Relaxed structures: Ba3SrCu2O6

In Ba3SrCu2O6, every Cu atom was replaced by Mn, Fe, Zn or Pd. Each began in the structure of Ba3SrCu2O6, and the atoms and the lattice relaxed within its symmetry.

Ba3SrCu2O6 (C2), relaxed in PBEsol (VASP):
{"group": "C2", "cell": {"a": 5.496, "b": 12.799, "c": 5.492, "beta": 95.29}, "sites": [["Ba", "2a", 0, 0.353, 0], ["Ba", "2a", 0, 0.6451, 0], ["Ba", "2b", 0, 0.1479, 0.5], ["Cu", "2a", 0, 0.9979, 0], ["Cu", "2b", 0, 0.5023, 0.5], ["O", "2a", 0, 0.1468, 0], ["O", "2a", 0, 0.8488, 0], ["O", "2b", 0, 0.3537, 0.5], ["O", "2b", 0, 0.6542, 0.5], ["O", "4c", 0.235, 0.9968, 0.7463], ["Sr", "2b", 0, 0.8567, 0.5]]}

Ba3SrMn2O6 (C2), spin-polarized, relaxed in PBEsol (VASP):
{"group": "C2", "cell": {"a": 5.466, "b": 12.931, "c": 5.466, "beta": 91.83}, "sites": [["Ba", "2a", 0, 0.3535, 0], ["Ba", "2a", 0, 0.6454, 0], ["Ba", "2b", 0, 0.1476, 0.5], ["Mn", "2a", 0, 0.9984, 0], ["Mn", "2b", 0, 0.5009, 0.5], ["O", "2a", 0, 0.1457, 0], ["O", "2a", 0, 0.8504, 0], ["O", "2b", 0, 0.3535, 0.5], ["O", "2b", 0, 0.652, 0.5], ["O", "4c", 0.241, 0.9973, 0.7408], ["Sr", "2b", 0, 0.8578, 0.5]]}

Ba3SrFe2O6 (C2), spin-polarized, relaxed in PBEsol (VASP):
{"group": "C2", "cell": {"a": 5.486, "b": 12.767, "c": 5.484, "beta": 91.66}, "sites": [["Ba", "2a", 0, 0.356, 0], ["Ba", "2a", 0, 0.6428, 0], ["Ba", "2b", 0, 0.1457, 0.5], ["Fe", "2a", 0, 0.9982, 0], ["Fe", "2b", 0, 0.5012, 0.5], ["O", "2a", 0, 0.1448, 0], ["O", "2a", 0, 0.8512, 0], ["O", "2b", 0, 0.3541, 0.5], ["O", "2b", 0, 0.651, 0.5], ["O", "4c", 0.2405, 0.9976, 0.742], ["Sr", "2b", 0, 0.8599, 0.5]]}

Ba3SrZn2O6 (C2), relaxed in PBEsol (VASP):
{"group": "C2", "cell": {"a": 5.549, "b": 13.059, "c": 5.544, "beta": 97.98}, "sites": [["Ba", "2a", 0, 0.3507, 0], ["Ba", "2a", 0, 0.6483, 0], ["Ba", "2b", 0, 0.1489, 0.5], ["O", "2a", 0, 0.1459, 0], ["O", "2a", 0, 0.8503, 0], ["O", "2b", 0, 0.3473, 0.5], ["O", "2b", 0, 0.6596, 0.5], ["O", "4c", 0.2497, 0.4972, 0.2628], ["Sr", "2b", 0, 0.8551, 0.5], ["Zn", "2a", 0, 0.9982, 0], ["Zn", "2b", 0, 0.5015, 0.5]]}

Ba3SrPd2O6 (C2), relaxed in PBEsol (VASP):
{"group": "C2", "cell": {"a": 5.506, "b": 13.058, "c": 5.505, "beta": 93.68}, "sites": [["Ba", "2a", 0, 0.3555, 0], ["Ba", "2a", 0, 0.6462, 0], ["Ba", "2b", 0, 0.1481, 0.5], ["O", "2a", 0, 0.1566, 0], ["O", "2a", 0, 0.8431, 0], ["O", "2b", 0, 0.3476, 0.5], ["O", "2b", 0, 0.6615, 0.5], ["O", "4c", 0.225, 0.9918, 0.7249], ["Pd", "2a", 0, 0.0005, 0], ["Pd", "2b", 0, 0.5032, 0.5], ["Sr", "2b", 0, 0.8542, 0.5]]}

Ba3SrMn2O6 (C2), held on the lattice of Ba3SrCu2O6, spin-polarized, relaxed in r2SCAN (VASP):
{"group": "C2", "cell": {"a": 5.556, "b": 12.894, "c": 5.55, "beta": 95.72}, "sites": [["Ba", "2a", 0, 0.352, 0], ["Ba", "2a", 0, 0.6464, 0], ["Ba", "2b", 0, 0.1488, 0.5], ["Mn", "2a", 0, 0.9982, 0], ["Mn", "2b", 0, 0.5013, 0.5], ["O", "2a", 0, 0.1463, 0], ["O", "2a", 0, 0.8496, 0], ["O", "2b", 0, 0.353, 0.5], ["O", "2b", 0, 0.6538, 0.5], ["O", "4c", 0.2405, 0.997, 0.7421], ["Sr", "2b", 0, 0.8564, 0.5]]}

Ba3SrMn2O6 (C2), held on the lattice of Ba3SrCu2O6, spin-polarized, relaxed in PBEsol (VASP):
{"group": "C2", "cell": {"a": 5.496, "b": 12.799, "c": 5.492, "beta": 95.29}, "sites": [["Ba", "2a", 0, 0.3527, 0], ["Ba", "2a", 0, 0.6458, 0], ["Ba", "2b", 0, 0.1483, 0.5], ["Mn", "2a", 0, 0.9983, 0], ["Mn", "2b", 0, 0.5013, 0.5], ["O", "2a", 0, 0.1461, 0], ["O", "2a", 0, 0.8499, 0], ["O", "2b", 0, 0.3535, 0.5], ["O", "2b", 0, 0.653, 0.5], ["O", "4c", 0.2416, 0.9972, 0.7417], ["Sr", "2b", 0, 0.8569, 0.5]]}
